Relaxed structures: K8Sc4In4PO15

A second P atom was put on O sites at different distances from the first, in P-doped K2ScInO4. All runs used one cell of 32 atoms, in which the atoms and the lattice relaxed.

K8Sc4In4PO15 (Cm), spin-polarized, relaxed in HSE06:
{"group": "Cm", "cell": {"a": 11.495, "b": 13.163, "c": 7.328, "beta": 121.02}, "sites": [["In", "4b", 0.3737, 0.369, 0.4888], ["In", "4b", 0.3739, 0.1247, 0.504], ["K", "2a", 0.1298, 0.5, 0.9934], ["K", "2a", 0.1572, 0, 0.0424], ["K", "4b", 0.1136, 0.2424, 0.9872], ["K", "4b", 0.3715, 0.36, 0.0277], ["K", "4b", 0.3735, 0.1238, 0.9888], ["O", "2a", 0.3497, 0, 0.6769], ["O", "2a", 0.4009, 0, 0.3177], ["O", "2a", 0.4037, 0.5, 0.3141], ["O", "4b", 0.1026, 0.3765, 0.6692], ["O", "4b", 0.1091, 0.1272, 0.6712], ["O", "4b", 0.1395, 0.3748, 0.313], ["O", "4b", 0.1455, 0.1254, 0.3217], ["O", "4b", 0.3449, 0.2453, 0.6772], ["O", "4b", 0.3992, 0.2457, 0.3233], ["P", "2a", 0.3811, 0.5, 0.7389], ["Sc", "2a", 0.1047, 0.5, 0.4745], ["Sc", "2a", 0.1203, 0, 0.4937], ["Sc", "4b", 0.1293, 0.2506, 0.502]]}

K8Sc4In4PO15 (Cm), spin-polarized, relaxed in PBEsol:
{"group": "Cm", "cell": {"a": 11.465, "b": 13.129, "c": 7.266, "beta": 121.1}, "sites": [["In", "4b", 0.3734, 0.3691, 0.489], ["In", "4b", 0.3742, 0.1244, 0.5048], ["K", "2a", 0.1302, 0.5, 0.9934], ["K", "2a", 0.1563, 0, 0.0402], ["K", "4b", 0.114, 0.2428, 0.9877], ["K", "4b", 0.3718, 0.3596, 0.0266], ["K", "4b", 0.3733, 0.1236, 0.9902], ["O", "2a", 0.3503, 0, 0.681], ["O", "2a", 0.4008, 0, 0.3157], ["O", "2a", 0.4035, 0.5, 0.3097], ["O", "4b", 0.1054, 0.3765, 0.6724], ["O", "4b", 0.1108, 0.1269, 0.6743], ["O", "4b", 0.1367, 0.3741, 0.3085], ["O", "4b", 0.1437, 0.1254, 0.3193], ["O", "4b", 0.3452, 0.2453, 0.6815], ["O", "4b", 0.399, 0.2453, 0.3214], ["P", "2a", 0.3785, 0.5, 0.7374], ["Sc", "2a", 0.1062, 0.5, 0.4742], ["Sc", "2a", 0.1197, 0, 0.4931], ["Sc", "4b", 0.1296, 0.2507, 0.5019]]}

K8Sc4In4PO15 (Cm), spin-polarized, relaxed in r2SCAN:
{"group": "Cm", "cell": {"a": 11.489, "b": 13.168, "c": 7.314, "beta": 121.05}, "sites": [["In", "4b", 0.3735, 0.3691, 0.4892], ["In", "4b", 0.3743, 0.1244, 0.5046], ["K", "2a", 0.1302, 0.5, 0.9938], ["K", "2a", 0.1583, 0, 0.0389], ["K", "4b", 0.1137, 0.2422, 0.9883], ["K", "4b", 0.37, 0.3588, 0.026], ["K", "4b", 0.3739, 0.1236, 0.99], ["O", "2a", 0.35, 0, 0.6789], ["O", "2a", 0.4017, 0, 0.318], ["O", "2a", 0.403, 0.5, 0.3119], ["O", "4b", 0.1038, 0.3763, 0.6713], ["O", "4b", 0.1093, 0.1271, 0.6723], ["O", "4b", 0.1387, 0.3745, 0.3109], ["O", "4b", 0.1447, 0.1252, 0.32], ["O", "4b", 0.345, 0.2452, 0.6789], ["O", "4b", 0.399, 0.2452, 0.3226], ["P", "2a", 0.3807, 0.5, 0.7395], ["Sc", "2a", 0.1063, 0.5, 0.4753], ["Sc", "2a", 0.1197, 0, 0.4916], ["Sc", "4b", 0.1291, 0.2505, 0.502]]}

K8Sc4In4PO15 (Cm), spin-polarized, relaxed in r2SCAN+rVV10:
{"group": "Cm", "cell": {"a": 11.436, "b": 13.125, "c": 7.275, "beta": 121.06}, "sites": [["In", "4b", 0.3733, 0.3691, 0.4892], ["In", "4b", 0.3745, 0.1243, 0.5049], ["K", "2a", 0.1302, 0.5, 0.9938], ["K", "2a", 0.159, 0, 0.0365], ["K", "4b", 0.1139, 0.2421, 0.9888], ["K", "4b", 0.3689, 0.358, 0.0247], ["K", "4b", 0.3741, 0.1235, 0.9908], ["O", "2a", 0.3501, 0, 0.6804], ["O", "2a", 0.4019, 0, 0.318], ["O", "2a", 0.4022, 0.5, 0.3107], ["O", "4b", 0.1045, 0.3762, 0.6727], ["O", "4b", 0.1093, 0.1269, 0.6732], ["O", "4b", 0.1385, 0.3743, 0.3096], ["O", "4b", 0.1443, 0.1252, 0.3188], ["O", "4b", 0.3454, 0.2452, 0.68], ["O", "4b", 0.3989, 0.2449, 0.3219], ["P", "2a", 0.381, 0.5, 0.7415], ["Sc", "2a", 0.1073, 0.5, 0.4758], ["Sc", "2a", 0.1196, 0, 0.4907], ["Sc", "4b", 0.1288, 0.2505, 0.5017]]}

K4Sc2In2PO7 (Cm), close pair, relaxed in HSE06:
{"group": "Cm", "cell": {"a": 12.079, "b": 13.421, "c": 7.189, "beta": 119.58}, "sites": [["In", "4b", 0.3237, 0.3487, 0.4453], ["In", "4b", 0.3827, 0.1226, 0.5084], ["K", "2a", 0.1094, 0.5, 0.991], ["K", "2a", 0.1593, 0, 0.0415], ["K", "4b", 0.0984, 0.2332, 0.9623], ["K", "4b", 0.3546, 0.3591, 0.9807], ["K", "4b", 0.3838, 0.1257, 0.0109], ["O", "2a", 0.362, 0, 0.6873], ["O", "2a", 0.4096, 0, 0.3269], ["O", "4b", 0.1, 0.3791, 0.6782], ["O", "4b", 0.1258, 0.3638, 0.305], ["O", "4b", 0.1472, 0.1247, 0.7065], ["O", "4b", 0.1602, 0.1236, 0.3331], ["O", "4b", 0.3404, 0.2414, 0.6719], ["O", "4b", 0.4099, 0.2445, 0.3332], ["P", "2a", 0.389, 0.5, 0.6834], ["P", "2a", 0.4053, 0.5, 0.355], ["Sc", "2a", 0.107, 0.5, 0.4988], ["Sc", "2a", 0.1601, 0, 0.5441], ["Sc", "4b", 0.1223, 0.2333, 0.5004]]}

K4Sc2In2PO7 (Cm), close pair, relaxed in PBEsol:
{"group": "Cm", "cell": {"a": 12.052, "b": 13.354, "c": 7.132, "beta": 119.66}, "sites": [["In", "4b", 0.322, 0.3495, 0.4434], ["In", "4b", 0.3835, 0.1228, 0.5091], ["K", "2a", 0.1105, 0.5, 0.9913], ["K", "2a", 0.161, 0, 0.0435], ["K", "4b", 0.0976, 0.2333, 0.9622], ["K", "4b", 0.3545, 0.3597, 0.9804], ["K", "4b", 0.3834, 0.1257, 0.0103], ["O", "2a", 0.3632, 0, 0.6918], ["O", "2a", 0.4096, 0, 0.3244], ["O", "4b", 0.1025, 0.3784, 0.6807], ["O", "4b", 0.123, 0.3657, 0.3017], ["O", "4b", 0.147, 0.1241, 0.7081], ["O", "4b", 0.1586, 0.1239, 0.3309], ["O", "4b", 0.3398, 0.2416, 0.6745], ["O", "4b", 0.4102, 0.2446, 0.3304], ["P", "2a", 0.3922, 0.5, 0.6871], ["P", "2a", 0.408, 0.5, 0.3559], ["Sc", "2a", 0.1078, 0.5, 0.4971], ["Sc", "2a", 0.1606, 0, 0.5443], ["Sc", "4b", 0.1214, 0.2333, 0.5005]]}

K4Sc2In2PO7 (Cm), close pair, relaxed in r2SCAN:
{"group": "Cm", "cell": {"a": 12.068, "b": 13.412, "c": 7.182, "beta": 119.67}, "sites": [["In", "4b", 0.324, 0.3489, 0.4456], ["In", "4b", 0.3825, 0.1225, 0.5082], ["K", "2a", 0.1088, 0.5, 0.9899], ["K", "2a", 0.161, 0, 0.0411], ["K", "4b", 0.0994, 0.2337, 0.9652], ["K", "4b", 0.3559, 0.358, 0.9822], ["K", "4b", 0.3839, 0.1252, 0.0099], ["O", "2a", 0.362, 0, 0.6886], ["O", "2a", 0.4096, 0, 0.3261], ["O", "4b", 0.101, 0.3782, 0.6791], ["O", "4b", 0.1249, 0.3651, 0.304], ["O", "4b", 0.1465, 0.1248, 0.7071], ["O", "4b", 0.1591, 0.124, 0.3316], ["O", "4b", 0.3407, 0.2413, 0.6732], ["O", "4b", 0.4091, 0.2441, 0.3305], ["P", "2a", 0.3895, 0.5, 0.6849], ["P", "2a", 0.4049, 0.5, 0.3531], ["Sc", "2a", 0.1081, 0.5, 0.4977], ["Sc", "2a", 0.159, 0, 0.5427], ["Sc", "4b", 0.1216, 0.2341, 0.5011]]}

K4Sc2In2PO7 (Cm), close pair, relaxed in r2SCAN+rVV10:
{"group": "Cm", "cell": {"a": 12.0, "b": 13.363, "c": 7.151, "beta": 119.78}, "sites": [["In", "4b", 0.3246, 0.3487, 0.4463], ["In", "4b", 0.382, 0.1223, 0.5077], ["K", "2a", 0.1087, 0.5, 0.9887], ["K", "2a", 0.1614, 0, 0.0403], ["K", "4b", 0.1011, 0.2346, 0.9681], ["K", "4b", 0.3584, 0.3575, 0.9842], ["K", "4b", 0.3833, 0.1248, 0.009], ["O", "2a", 0.362, 0, 0.6899], ["O", "2a", 0.4094, 0, 0.3257], ["O", "4b", 0.1018, 0.3772, 0.6797], ["O", "4b", 0.1243, 0.366, 0.3035], ["O", "4b", 0.145, 0.125, 0.707], ["O", "4b", 0.1583, 0.1241, 0.3305], ["O", "4b", 0.341, 0.2412, 0.6745], ["O", "4b", 0.4079, 0.2436, 0.3279], ["P", "2a", 0.3897, 0.5, 0.6857], ["P", "2a", 0.4039, 0.5, 0.3504], ["Sc", "2a", 0.1091, 0.5, 0.4963], ["Sc", "2a", 0.1579, 0, 0.5412], ["Sc", "4b", 0.1211, 0.2353, 0.5025]]}

K4Sc2In2PO7 (P1), middle pair, relaxed in HSE06:
32
Lattice="4.2788 -0.8068 6.6948 -5.7452 6.593 -1.2924 -5.8158 -6.6597 0.4591" pbc="T T T"
K -6.571 0.544 -0.548
K -3.747 -0.932 -0.075
O -4.378 4.095 1.122
O -7.058 2.538 1.182
O -1.538 2.581 1.559
P -4.28 -5.862 1.654
O -4.468 0.851 1.741
O -7.036 -0.813 1.823
O -1.6 -0.791 2.043
O -4.481 -2.306 2.17
In -9.246 -0.738 2.445
Sc -6.427 1.143 2.541
In -3.544 2.679 2.531
Sc -0.75 0.992 2.926
Sc -6.488 -2.45 2.991
In -3.496 -0.626 3.153
In -3.502 -3.909 3.312
Sc -0.61 -2.282 3.393
O -2.671 4.45 3.443
O -5.552 2.903 3.485
O -2.488 1.251 3.931
O -5.572 -3.995 4.218
O 0.226 -0.447 4.194
O -2.478 -2.249 4.37
O -2.745 -5.426 4.666
P -5.577 -0.407 4.839
K -1.489 3.667 5.647
K -4.136 2.165 5.676
K 0.534 1.332 6.036
K -4.146 -2.662 6.298
K 3.118 -0.184 6.432
K -1.507 -4.108 6.684

K4Sc2In2PO7 (P1), middle pair, relaxed in PBEsol:
32
Lattice="4.2705 -0.808 6.639 -5.7362 6.5696 -1.2843 -5.8079 -6.6362 0.4615" pbc="T T T"
K -3.687 -0.936 -0.081
O -4.385 4.081 1.093
O -7.037 2.521 1.153
O -1.53 2.571 1.531
P -4.297 -5.839 1.653
O -4.465 0.843 1.696
O -7.01 -0.806 1.795
O -1.596 -0.795 2.018
O -4.487 -2.306 2.129
In -9.241 -0.729 2.431
Sc -6.417 1.136 2.513
In -3.546 2.669 2.508
Sc -0.757 0.985 2.916
Sc -6.483 -2.445 2.962
In -3.506 -0.626 3.133
In -3.504 -3.904 3.291
Sc -0.618 -2.275 3.364
O -2.67 4.442 3.431
O -2.487 1.26 3.92
O -5.579 -3.98 4.209
O 0.192 -0.446 4.189
O -2.473 -2.253 4.358
O -2.737 -5.409 4.666
O 0.18 -3.68 4.752
P -5.589 -0.411 4.796
K -4.158 2.13 5.635
K -1.511 3.598 5.589
K 0.603 1.332 5.986
K -2.22 -0.266 6.083
K -4.156 -2.626 6.251
K 3.132 -0.191 6.391
K -1.528 -4.062 6.614

K4Sc2In2PO7 (P1), middle pair, relaxed in r2SCAN:
32
Lattice="4.281 -0.8078 6.6853 -5.7449 6.5923 -1.2937 -5.8164 -6.6602 0.4579" pbc="T T T"
K -3.735 -0.932 -0.086
O -4.38 4.095 1.112
O -7.051 2.532 1.166
O -1.54 2.586 1.546
P -4.286 -5.862 1.646
O -4.464 0.848 1.722
O -7.032 -0.814 1.804
O -1.602 -0.798 2.03
O -4.481 -2.31 2.152
In -9.249 -0.736 2.439
Sc -6.422 1.137 2.534
In -3.543 2.679 2.528
Sc -0.744 0.991 2.924
Sc -6.486 -2.447 2.983
In -3.497 -0.628 3.148
In -3.501 -3.913 3.306
Sc -0.61 -2.284 3.384
O -2.676 4.454 3.448
O -5.55 2.9 3.481
O -2.483 1.257 3.932
O -5.572 -3.995 4.219
O 0.217 -0.447 4.199
O -2.474 -2.256 4.372
O -2.745 -5.427 4.672
P -5.58 -0.41 4.826
K -1.493 3.645 5.631
K -4.136 2.18 5.672
K 0.542 1.331 6.038
K -2.267 -0.267 6.131
K -4.14 -2.675 6.296
K 3.107 -0.182 6.43
K -1.512 -4.093 6.668

K4Sc2In2PO7 (P1), middle pair, relaxed in r2SCAN+rVV10:
32
Lattice="4.2623 -0.8055 6.6545 -5.719 6.5681 -1.289 -5.7907 -6.6362 0.4562" pbc="T T T"
K -8.384 2.981 -1.008
K -3.711 -0.93 -0.092
O -4.36 4.08 1.102
O -7.019 2.523 1.152
O -1.535 2.576 1.533
P -4.27 -5.84 1.638
O -4.441 0.841 1.703
O -7.001 -0.814 1.786
O -1.594 -0.8 2.014
O -4.459 -2.302 2.134
In -9.21 -0.733 2.429
Sc -6.393 1.129 2.523
In -3.527 2.666 2.517
Sc -0.736 0.988 2.907
Sc -6.455 -2.435 2.972
In -3.482 -0.625 3.134
In -3.483 -3.898 3.29
Sc -0.606 -2.275 3.365
O -2.667 4.439 3.439
O -5.525 2.886 3.467
O -2.47 1.254 3.921
O -5.544 -3.979 4.205
O 0.216 -0.445 4.186
O -2.461 -2.249 4.36
O -2.734 -5.407 4.658
P -5.56 -0.41 4.797
K -1.493 3.616 5.602
K 0.542 1.326 6.016
K -2.24 -0.268 6.102
K -4.123 -2.67 6.27
K 3.086 -0.181 6.404
K -1.512 -4.066 6.636
